Relaxed structures: NaNCO

In NaNCO, every N atom was replaced by P or As. Each began in the structure of NaNCO, and the atoms and the lattice relaxed within its symmetry.

NaNCO (R3m), relaxed in MS2 (GPAW):
{"group": "R3m", "cell": {"a": 3.588, "c": 15.066}, "sites": [["C", "3a", 0, 0, 0.0009], ["N", "3a", 0, 0, 0.9225], ["Na", "3a", 0, 0, 0.5045], ["O", "3a", 0, 0, 0.0821]]}

NaPCO (R3m), unstable to distortion according to a learned potential, relaxed in PBEsol (Quantum ESPRESSO):
{"group": "R3m", "cell": {"a": 4.314, "c": 15.878}, "sites": [["C", "3a", 0, 0, 0.0153], ["Na", "3a", 0, 0, 0.488], ["O", "3a", 0, 0, 0.0921], ["P", "3a", 0, 0, 0.9146]]}

NaAsCO (R3m), unstable to distortion according to a learned potential, relaxed in PBEsol (Quantum ESPRESSO):
{"group": "R3m", "cell": {"a": 5.063, "c": 16.26}, "sites": [["As", "3a", 0, 0, 0.1123], ["C", "3a", 0, 0, 0.0031], ["Na", "3a", 0, 0, 0.4445], ["O", "3a", 0, 0, 0.9302]]}

NaAsCO (R3m), unstable to distortion according to a learned potential, relaxed in LDA (GPAW):
{"group": "R3m", "cell": {"a": 4.939, "c": 14.576}, "sites": [["As", "3a", 0, 0, 0.8832], ["C", "3a", 0, 0, 0.0036], ["Na", "3a", 0, 0, 0.5385], ["O", "3a", 0, 0, 0.0847]]}

NaAsCO (R3m), unstable to distortion according to a learned potential, relaxed in MS2 (GPAW):
{"group": "R3m", "cell": {"a": 5.075, "c": 16.654}, "sites": [["As", "3a", 0, 0, 0.1085], ["C", "3a", 0, 0, 0.0016], ["Na", "3a", 0, 0, 0.4489], ["O", "3a", 0, 0, 0.9311]]}

NaAsCO (R3m), unstable to distortion according to a learned potential, relaxed in PBE (CP2K) (doubtful: it relaxed to a cell whose proportions differ from the given one's by over 8%):
{"group": "R3m", "cell": {"a": 5.112, "c": 17.482}, "sites": [["As", "3a", 0, 0, 0.1102], ["C", "3a", 0, 0, 0.0083], ["Na", "3a", 0, 0, 0.4314], ["O", "3a", 0, 0, 0.9402]]}
